Computed properties of TaAlPt4 (F-43m)

TaAlPt4 was derived from TaIrCu4 (F-43m) by replacing Ir by Al, then replacing Cu by Pt.

We optimised the atoms and lattice with plane-wave r2SCAN in our DFT code, keeping the symmetry. For comparison we relaxed it with the hybrid HSE06 (our DFT code), the machine-learned potential MACE-MPA-0 and mBEEF (VASP).

Computing times, on virtual CPUs of a shared AMD EPYC server
Method | k-points | One run
r2SCAN (our DFT code) | 9×9×9 | 65 s on 1 CPU
r2SCAN (VASP) | 9×9×9 | not given
r2SCAN+rVV10 (our DFT code) | 9×9×9 | 29 s on 1 CPU
mBEEF (VASP) | 9×9×9 | not given
HSE06 (our DFT code) | 7×7×7 | 55 s on 4 CPUs
HISS (our DFT code) | 7×7×7 | 46 s on 4 CPUs
MACE-MPA-0 | n/a | under 1 s on 1 CPU
One run is the wall time to compute the 6-atom cell from scratch, at fixed geometry with those k-points, plus any analysis of its bands, orbitals and charges, which differs between methods.

A machine-learned potential finds that this structure, once disturbed, distorts and gains at least 350 meV per atom. HSE06 tends to make a metal's bands too wide and its moments too large, so a GGA is often nearer to measurement. mBEEF is a meta-GGA that was fitted to molecules, solids and adsorption together. The density of states is a broadened average over interpolated bands, and can be 20% or more from the value at the Fermi level itself.

{"space_group": "F-43m (No. 216)", "abc_angstrom": [7.331, 7.331, 7.331], "angles": [90, 90, 90], "sites": [["Pt", "16e", 0.1252, 0.1252, 0.6252], ["Ta", "4a", 0, 0, 0], ["Al", "4c", 0.25, 0.25, 0.25]]}

Method | Formation energy (eV/atom) | Volume per atom (Å³) | Density of states at E_F (states/eV per atom) | Highest phonon at Γ (cm⁻¹)
r2SCAN | −0.218 | 16.41 | 0.53 | 304
HSE06 | −0.324 | 16.28 | 0.40 | 309
MACE-MPA-0 | −0.204 | 16.47 | n/a | 283
mBEEF | −0.358 | 15.75 | 0.50 | n/a

It has no band gap in r2SCAN, and the states at the Fermi level are mainly Ta d and Pt d. It has none in HSE06 or HISS either.

At 0 K, r2SCAN finds it unstable, with imaginary vibration at the zone centre (down to 112i cm⁻¹).